Relaxed structures: LaTaO4

In LaTaO4, one Ta atom in 4 was replaced by Mo, Ru or Hf. All runs used one cell of 24 atoms, in which the atoms and the lattice relaxed.

Mo substituting for Ta in LaTaO4 (Cmc21), 1 in 4, spin-polarized, relaxed in PBEsol (VASP):
24
Lattice="3.9424 0.0563 5.5666 -3.9438 0.0571 5.5676 1.9723 -7.3231 -0.0749" pbc="T T T"
O -0.004 -1.358 1.343
O 0.029 -4.899 2.374
O 1.981 -2.869 2.367
O -1.963 -0.438 3.141
O 1.963 -0.428 3.121
La -0.001 -2.374 3.741
Ta 0.003 -6.003 3.893
Ta 3.935 -6.027 3.913
O 1.961 -6.045 4.161
O 3.932 -4.332 5.042
O 0.009 -4.371 5.069
O -1.958 -2.387 5.294
O 1.958 -2.387 5.267
O 3.998 -6.805 5.837
O -0.049 -6.902 5.867
La -1.978 -4.658 6.409
La 1.975 -4.669 6.45
Mo -1.974 -1.194 6.798
Ta 1.972 -1.192 6.784
O 0.004 -1.236 6.897
O -0.029 -4.872 7.933
O 1.962 -2.853 7.967
La 0.001 -2.317 9.313
O 1.982 -5.939 9.646

Ru substituting for Ta in LaTaO4 (Cmc21), 1 in 4, spin-polarized, relaxed in PBEsol (VASP):
24
Lattice="3.9044 0.086 5.5645 -3.9146 0.0793 5.5717 1.9485 -7.2609 -0.11" pbc="T T T"
O 0.008 -1.585 1.236
O 0.05 -4.784 2.388
O 2.136 -2.857 2.392
O 1.742 -0.455 3.124
O -1.709 -0.419 3.098
La 0.007 -2.419 3.64
Ta 0.012 -5.975 3.916
Ta 3.884 -5.934 3.851
O 1.959 -5.951 4.262
O 3.931 -4.225 4.915
O -0.029 -4.344 5.046
O -1.828 -2.279 5.315
O 1.828 -2.33 5.311
O -0.262 -6.846 5.737
O 4.158 -6.715 5.782
La -1.978 -4.616 6.398
La 1.942 -4.615 6.495
Ta 1.877 -1.123 6.803
Ru -1.989 -1.189 6.859
O -0.032 -0.888 7.018
O -0.068 -4.946 7.79
O 1.783 -2.764 7.994
O 1.947 -5.972 9.353
La -0.012 -1.983 9.509

Hf substituting for Ta in LaTaO4 (Cmc21), 1 in 4, spin-polarized, relaxed in PBEsol (VASP):
24
Lattice="3.9617 0.0036 5.6214 -3.9631 0.0012 5.6224 1.979 -7.3715 -0.0034" pbc="T T T"
O -0.045 -1.286 1.453
O 1.986 -2.975 2.404
O -0.01 -4.935 2.508
O -1.976 -0.456 3.16
O 1.973 -0.468 3.213
La -0.014 -2.55 3.738
Ta 0 -6.118 4.024
Ta 3.961 -6.117 4.029
O 1.98 -6.059 4.173
O 0.015 -4.412 5.184
O 3.94 -4.443 5.202
O -1.981 -2.492 5.282
O 1.977 -2.429 5.317
O 3.934 -6.918 5.943
O 0.027 -6.812 5.928
La -1.977 -4.773 6.551
La 1.974 -4.843 6.566
Ta 1.978 -1.273 6.827
Hf -1.982 -1.237 6.85
O 0.041 -1.287 7.097
O 1.974 -2.955 7.989
O 0.005 -4.947 8.134
La 0.011 -2.561 9.375
O 1.977 -6.058 9.815
